Relaxed structures: TaSiC2

Hydrostatic pressure was applied to TaSiC2. The atoms and the lattice relaxed at each pressure.

TaSiC2 (P3m1), at 1.5 GPa, relaxed in PBEsol (VASP):
{"group": "P3m1", "cell": {"a": 3.205, "c": 16.292}, "sites": [["C", "1a", 0, 0, 0.4557], ["C", "1a", 0, 0, 0.7873], ["C", "1b", "1/3", "2/3", 0.1221], ["C", "1b", "1/3", "2/3", 0.6063], ["C", "1c", "2/3", "1/3", 0.3035], ["C", "1c", "2/3", "1/3", 0.9743], ["Si", "1a", 0, 0, 0.3377], ["Si", "1b", "1/3", "2/3", 0.0015], ["Si", "1b", "1/3", "2/3", 0.4914], ["Ta", "1a", 0, 0, 0.6616], ["Ta", "1c", "2/3", "1/3", 0.1729], ["Ta", "1c", "2/3", "1/3", 0.8396]]}

TaSiC2 (P3m1), at 3 GPa, relaxed in PBEsol (VASP):
{"group": "P3m1", "cell": {"a": 3.197, "c": 16.256}, "sites": [["C", "1a", 0, 0, 0.4557], ["C", "1a", 0, 0, 0.7873], ["C", "1b", "1/3", "2/3", 0.122], ["C", "1b", "1/3", "2/3", 0.6061], ["C", "1c", "2/3", "1/3", 0.3036], ["C", "1c", "2/3", "1/3", 0.9745], ["Si", "1a", 0, 0, 0.3377], ["Si", "1b", "1/3", "2/3", 0.0015], ["Si", "1b", "1/3", "2/3", 0.4912], ["Ta", "1a", 0, 0, 0.6616], ["Ta", "1c", "2/3", "1/3", 0.1729], ["Ta", "1c", "2/3", "1/3", 0.8398]]}

TaSiC2 (P3m1), at 6 GPa, relaxed in PBEsol (VASP):
{"group": "P3m1", "cell": {"a": 3.183, "c": 16.186}, "sites": [["C", "1a", 0, 0, 0.4555], ["C", "1a", 0, 0, 0.7872], ["C", "1b", "1/3", "2/3", 0.1218], ["C", "1b", "1/3", "2/3", 0.6058], ["C", "1c", "2/3", "1/3", 0.3037], ["C", "1c", "2/3", "1/3", 0.9749], ["Si", "1a", 0, 0, 0.3376], ["Si", "1b", "1/3", "2/3", 0.0015], ["Si", "1b", "1/3", "2/3", 0.4909], ["Ta", "1a", 0, 0, 0.6616], ["Ta", "1c", "2/3", "1/3", 0.173], ["Ta", "1c", "2/3", "1/3", 0.8402]]}
